WRuO4 (I41md)

This crystal was modelled from TiRuO4 (I41md; itself made from RuO2 by substitution) by replacing Ti by W.

The geometry is from PBEsol (VASP, 520 eV cutoff) under symmetry constraints. Values from the machine-learned potential PET-MAD-S 1.6 and rSCAN (VASP) follow a separate relaxation.

Computing times, on virtual CPUs of a shared server
Method | k-points | One run
PBEsol (VASP) | 7×7×7 | 3.3 min on 1 CPU
rSCAN (VASP) | 7×7×7 | 4.2 min on 2 CPUs
PET-MAD-S 1.6 | n/a | under 1 s on 1 CPU
One run is the wall time to compute the 12-atom cell from scratch, at fixed geometry with those k-points, plus any analysis of its bands, orbitals and charges, which differs between methods.

Spin-orbit coupling is left out of the properties listed below, though the crystal holds W.

Tetragonal, I41md (No. 109), with a = 6.758 Å, c = 5.689 Å
O 8b (0.200, 0, 0.011), 8b (0.215, 0, 0.484)
W 4a (0, 0, 0.274)
Ru 4a (0, 0, 0.736)

Ru has 6 O at 1.93 to 2.07 Å; W has 6 O at 1.88 to 2.03 Å.

Property | Method and value
Band gap (eV) | PBEsol gives 0.00, rSCAN gives 0.14
Formation energy (eV/atom) | PBEsol gives −1.692, rSCAN gives −1.792
Volume per atom (Å³) | PBEsol gives 10.83, PET-MAD-S 1.6 gives 10.98, rSCAN gives 10.92
Bulk modulus (GPa) | PET-MAD-S 1.6 gives 224
Highest TO phonon at Γ (cm⁻¹) | PET-MAD-S 1.6 gives 811

It has no band gap in PBEsol.

At 0 K, local-orbital PBEsol in the program SIESTA finds no imaginary vibration at the zone centre.